Crystal record: HfMoPt8 (P-1)

The starting structure is that of VAu4 (I4/m), with V replaced by equal parts of Hf and Mo and Au replaced by Pt in one ordered arrangement.

Structure relaxed by PBEsol in the program VASP. Relaxed separately: the machine-learned potential PET-MAD-S 1.6.

Computing times, on virtual CPUs of a shared server
Method | k-points | One run
PBEsol (VASP) | 8×7×5 | 3.7 min on 6 CPUs
r2SCAN (VASP) | 8×7×5 | 4.1 min on 12 CPUs
PET-MAD-S 1.6 | n/a | under 1 s on 1 CPU
One run is the wall time to compute the 10-atom cell from scratch, at fixed geometry with those k-points, plus any analysis of its bands, orbitals and charges, which differs between methods.

The density of states is a broadened average over interpolated bands, and can be 20% or more from the value at the Fermi level itself. The k-mesh alone can make changes of about 3% in the density of states, so its trend here is hardly resolved.

The crystal is triclinic (P-1). Its primitive cell in extended XYZ format, in Å:
10
Lattice="-1.0875 4.7139 -0.0018 -1.5616 -1.1744 -4.4209 -4.7134 -3.5369 4.4198" pbc="T T T"
Mo -3.138 -2.356 -0.001
Hf 0 0 0
Pt -5.747 -2.097 -0.869
Pt -4.719 -0.208 0.867
Pt -3.7 1.69 2.631
Pt -5.222 -2.806 1.742
Pt -2.643 0.21 -0.87
Pt -1.615 2.1 0.866
Pt -2.14 2.809 -1.745
Pt -3.662 -1.688 -2.634

Property | Method and value
Formation energy (eV/atom) | PBEsol gives −0.518, PET-MAD-S 1.6 gives −0.553
Volume per atom (Å³) | PBEsol gives 15.34, PET-MAD-S 1.6 gives 15.69
Bulk modulus (GPa) | PET-MAD-S 1.6 gives 212
Density of states at E_F (states/eV per atom) | PBEsol gives 1.03

It has no band gap in PBEsol, and the states at the Fermi level are mainly Pt d.

At 0 K, PET-MAD-S 1.6 finds no imaginary vibration in a supercell of 80 atoms.